Relaxed structures: CrN

One point defect at a time was put into CrN: N vacancy; Cr vacancy. The perfect cell has 32 atoms. Its lattice was held, and the atoms relaxed.

A neutral N vacancy in CrN (I4/mmm), 32-atom cell, spin-polarized, relaxed in PBEsol (VASP):
{"group": "I4/mmm", "cell": {"a": 8.157, "c": 8.118}, "sites": [["Cr", "4d", 0, 0.5, 0.25], ["Cr", "4e", 0, 0, 0.2512], ["Cr", "8f", 0.25, 0.25, 0.25], ["Cr", "8i", 0, 0.2461, 0], ["Cr", "8j", 0, 0.2533, 0.5], ["N", "2b", 0, 0, 0.5], ["N", "4c", 0, 0.5, 0], ["N", "8h", 0.2478, 0.2478, 0], ["N", "16n", 0, 0.2485, 0.2483]]}

A neutral Cr vacancy in CrN (I4/mmm), 32-atom cell, spin-polarized, relaxed in PBEsol (VASP):
{"group": "Fmm2", "cell": {"a": 11.536, "b": 11.536, "c": 8.118}, "sites": [["Cr", "4a", 0, 0, 0.4988], ["Cr", "8b", 0.25, 0.25, 0.4956], ["Cr", "8c", 0, 0.2412, 0.9991], ["Cr", "8d", 0.2409, 0, 0.9986], ["Cr", "16e", 0.1191, 0.1193, 0.2438], ["Cr", "16e", 0.1232, 0.1232, 0.7531], ["N", "4a", 0, 0, 0.2461], ["N", "4a", 0, 0, 0.7419], ["N", "8b", 0.25, 0.25, 0.2471], ["N", "8c", 0, 0.2499, 0.2484], ["N", "8d", 0.2498, 0, 0.2482], ["N", "16e", 0.1252, 0.1252, 0.4969], ["N", "16e", 0.1293, 0.1292, 0.9986]]}
